Relaxed structures: FeCoNi2

Biaxial strain was applied to FeCoNi2 in the (0001) plane. Positive strain is tensile. The atoms and the rest of the lattice relaxed, so that the only stress is the imposed one.

FeCoNi2 (R-3m), spin-polarized, relaxed in AM05 (VASP):
{"group": "R-3m", "cell": {"a": 2.453, "c": 24.244}, "sites": [["Co", "3b", 0, 0, 0.5], ["Fe", "3a", 0, 0, 0], ["Ni", "6c", 0, 0, 0.2494]]}

FeCoNi2 (R-3m), -0.5% biaxial strain in the (0001) plane, spin-polarized, relaxed in PBEsol (Quantum ESPRESSO):
{"group": "R-3m", "cell": {"a": 2.445, "c": 24.336}, "sites": [["Co", "3b", 0, 0, 0.5], ["Fe", "3a", 0, 0, 0], ["Ni", "6c", 0, 0, 0.2494]]}

FeCoNi2 (R-3m), -0.5% biaxial strain in the (0001) plane, spin-polarized, relaxed in AM05 (VASP):
{"group": "R-3m", "cell": {"a": 2.441, "c": 24.301}, "sites": [["Co", "3b", 0, 0, 0.5], ["Fe", "3a", 0, 0, 0], ["Ni", "6c", 0, 0, 0.2494]]}

FeCoNi2 (R-3m), -1% biaxial strain in the (0001) plane, spin-polarized, relaxed in PBEsol (Quantum ESPRESSO):
{"group": "R-3m", "cell": {"a": 2.433, "c": 24.396}, "sites": [["Co", "3b", 0, 0, 0.5], ["Fe", "3a", 0, 0, 0], ["Ni", "6c", 0, 0, 0.2494]]}

FeCoNi2 (R-3m), -1% biaxial strain in the (0001) plane, spin-polarized, relaxed in AM05 (VASP):
{"group": "R-3m", "cell": {"a": 2.429, "c": 24.358}, "sites": [["Co", "3b", 0, 0, 0.5], ["Fe", "3a", 0, 0, 0], ["Ni", "6c", 0, 0, 0.2494]]}

FeCoNi2 (R-3m), -1.5% biaxial strain in the (0001) plane, spin-polarized, relaxed in PBEsol (Quantum ESPRESSO):
{"group": "R-3m", "cell": {"a": 2.421, "c": 24.458}, "sites": [["Co", "3b", 0, 0, 0.5], ["Fe", "3a", 0, 0, 0], ["Ni", "6c", 0, 0, 0.2494]]}

FeCoNi2 (R-3m), -1.5% biaxial strain in the (0001) plane, spin-polarized, relaxed in AM05 (VASP):
{"group": "R-3m", "cell": {"a": 2.416, "c": 24.416}, "sites": [["Co", "3b", 0, 0, 0.5], ["Fe", "3a", 0, 0, 0], ["Ni", "6c", 0, 0, 0.2494]]}

FeCoNi2 (R-3m), -1.5% biaxial strain in the (0001) plane, other dimensions held, spin-polarized, relaxed in PBEsol (Quantum ESPRESSO):
{"group": "R-3m", "cell": {"a": 2.421, "c": 24.278}, "sites": [["Co", "3b", 0, 0, 0.5], ["Fe", "3a", 0, 0, 0], ["Ni", "6c", 0, 0, 0.2494]]}

FeCoNi2 (R-3m), -1.5% biaxial strain in the (0001) plane, other dimensions held, spin-polarized, relaxed in AM05 (VASP):
{"group": "R-3m", "cell": {"a": 2.416, "c": 24.243}, "sites": [["Co", "3b", 0, 0, 0.5], ["Fe", "3a", 0, 0, 0], ["Ni", "6c", 0, 0, 0.2494]]}
